Computed properties of TiNi3 (Pm-3m)

TiNi3 was built from Ti (Fm-3m) by replacing 75% of the Ti by Ni in an ordered pattern.

Method
VASP relaxed the cell in PBE, with PBE PAW potentials (Ti_sv, Ni), a 450 eV cutoff, Gaussian smearing of 0.1 eV. A copy was also relaxed with the machine-learned potential PET-OMat-S.

Computing times, on virtual CPUs of a shared server
Method | k-points | One run
PBE (VASP) | 9×9×9 | 12 s on 1 CPU
PET-OMat-S | n/a | under 1 s on 1 CPU
One run is the wall time to compute the 4-atom cell from scratch, at fixed geometry with those k-points, plus any analysis of its bands, orbitals and charges, which differs between methods.

The properties listed below are for a state with no moment on Ni. The plasma energy is the unscreened one, from the bands' slopes on the Fermi surface, which was sampled on a fine grid of its own, and not on the k-mesh. It is not the plasmon's energy, which is shifted by transitions between bands. Among metals that have been measured, Drude fits to optical data mostly come within 10% of such values for simple and noble metals. They are up to about 40% lower for transition metals and their compounds, and lower still for strongly correlated ones. The product ρλ of resistivity and mean free path follows from the Fermi surface alone, which was sampled on a fine grid of its own, and not on the k-mesh. It assumes one mean free path λ for all electrons, and gives neither ρ nor λ by itself. The smaller it is, the less resistivity a thin film's or wire's surfaces add. As a guide to real films it is rough: among metals that have been measured, fits to resistivity against thickness match it for some, and are larger for most, at times tenfold.

Structure
The crystal is cubic (Pm-3m). Its primitive cell in POSCAR format:
TiNi3
1.0
0 0 3.6086
3.6086 0 0
0 3.6086 0
Ni Ti
3 1
Direct
0 0 0
0 0.5 0.5
0.5 0 0.5
0.5 0.5 0

Stability
At 0 K, PBE finds no imaginary vibration at the zone centre. Its PBE energy of mixing from Ti and Ni in the Fm-3m structure is −485 meV/atom.

Properties
Property | Method and value
Formation energy (eV/atom) | PBE gives −0.472, PET-OMat-S gives −0.467
Volume per atom (Å³) | PBE gives 11.75, PET-OMat-S gives 11.67
Drude plasma energy (mean over directions), in eV | PBE gives 2.49
Resistivity times mean free path, ρλ (mean over directions), in 10⁻¹⁶ Ω m² | PBE gives 32.55

It has no band gap in PBE, and the states at the Fermi level are mainly Ni d, Ti d and Ni p.